Relaxed structures: Cu4SbAs

In strained Cu4SbAs, one As atom in 4 was replaced by P or Ge. All runs used one cell of 24 atoms, in which the atoms and the lattice normal to the strained plane relaxed.

Cu4SbAs (P4mm), under +2.25% of biaxial strain in the (001) plane, relaxed in PBE (VASP):
{"group": "P4mm", "cell": {"a": 4.022, "c": 5.93}, "sites": [["As", "1b", 0.5, 0.5, 0.2867], ["Cu", "1a", 0, 0, 0.2719], ["Cu", "1b", 0.5, 0.5, 0.7157], ["Cu", "2c", 0, 0.5, 0.0112], ["Sb", "1a", 0, 0, 0.7032]]}

P substituting for As in Cu4SbAs (P4mm), under +2.25% of biaxial strain in the (001) plane, 1 in 4, relaxed in PBE (VASP):
{"group": "I4mm", "cell": {"a": 8.044, "c": 11.785}, "sites": [["As", "2a", 0, 0, 0.8567], ["As", "4b", 0, 0.5, 0.3557], ["Cu", "2a", 0, 0, 0.1611], ["Cu", "2a", 0, 0, 0.6433], ["Cu", "4b", 0, 0.5, 0.1386], ["Cu", "8c", 0.2472, 0.2472, 0.8633], ["Cu", "8d", 0, 0.2432, 0.4896], ["Cu", "8d", 0, 0.247, 0.9962], ["P", "2a", 0, 0, 0.3645], ["Sb", "8c", 0.2491, 0.2491, 0.6474]]}

Ge substituting for As in Cu4SbAs (P4mm), under +2.25% of biaxial strain in the (001) plane, 1 in 4, relaxed in PBE (VASP):
{"group": "I4mm", "cell": {"a": 8.044, "c": 11.856}, "sites": [["As", "2a", 0, 0, 0.8565], ["As", "4b", 0, 0.5, 0.3568], ["Cu", "2a", 0, 0, 0.1392], ["Cu", "2a", 0, 0, 0.641], ["Cu", "4b", 0, 0.5, 0.1426], ["Cu", "8c", 0.246, 0.246, 0.3646], ["Cu", "8d", 0, 0.2506, 0.4965], ["Cu", "8d", 0, 0.2507, 0.9926], ["Ge", "2a", 0, 0, 0.3539], ["Sb", "8c", 0.2483, 0.2483, 0.1488]]}
